Relaxed structures: InGa3Al4N8

In InGa3Al4N8, every In atom was replaced by Sc or Y. Each began in the structure of InGa3Al4N8, and the atoms and the lattice relaxed within its symmetry.

ScGa3Al4N8 (Cm), relaxed in PBEsol (VASP):
{"group": "Cm", "cell": {"a": 21.167, "b": 3.182, "c": 5.537, "beta": 105.15}, "sites": [["Al", "2a", 0.0008, 0.5, 0.8315], ["Al", "2a", 0.1264, 0, 0.8006], ["Al", "2a", 0.251, 0.5, 0.0851], ["Al", "2a", 0.3738, 0.5, 0.5425], ["Ga", "2a", 0.1262, 0.5, 0.2871], ["Ga", "2a", 0.2488, 0, 0.5834], ["Ga", "2a", 0.373, 0, 0.0364], ["N", "2a", 0.032, 0.5, 0.1761], ["N", "2a", 0.0331, 0, 0.7195], ["N", "2a", 0.1528, 0, 0.4946], ["N", "2a", 0.1577, 0.5, 0.9852], ["N", "2a", 0.2774, 0, 0.9486], ["N", "2a", 0.2802, 0.5, 0.4437], ["N", "2a", 0.3998, 0.5, 0.24], ["N", "2a", 0.4057, 0, 0.7311], ["Sc", "2a", 0.0014, 0, 0.3348]]}

YGa3Al4N8 (Cm), relaxed in PBEsol (VASP):
{"group": "Cm", "cell": {"a": 21.427, "b": 3.212, "c": 5.6, "beta": 105.06}, "sites": [["Al", "2a", 0.003, 0.5, 0.8343], ["Al", "2a", 0.1283, 0, 0.8068], ["Al", "2a", 0.2519, 0.5, 0.0863], ["Al", "2a", 0.3719, 0.5, 0.5411], ["Ga", "2a", 0.1286, 0.5, 0.2881], ["Ga", "2a", 0.2476, 0, 0.5833], ["Ga", "2a", 0.3696, 0, 0.0287], ["N", "2a", 0.0361, 0, 0.7341], ["N", "2a", 0.0367, 0.5, 0.1692], ["N", "2a", 0.1528, 0, 0.4966], ["N", "2a", 0.1597, 0.5, 0.9881], ["N", "2a", 0.2759, 0, 0.9446], ["N", "2a", 0.2793, 0.5, 0.4459], ["N", "2a", 0.3925, 0.5, 0.2305], ["N", "2a", 0.4065, 0, 0.7291], ["Y", "2a", 0.4997, 0.5, 0.3332]]}
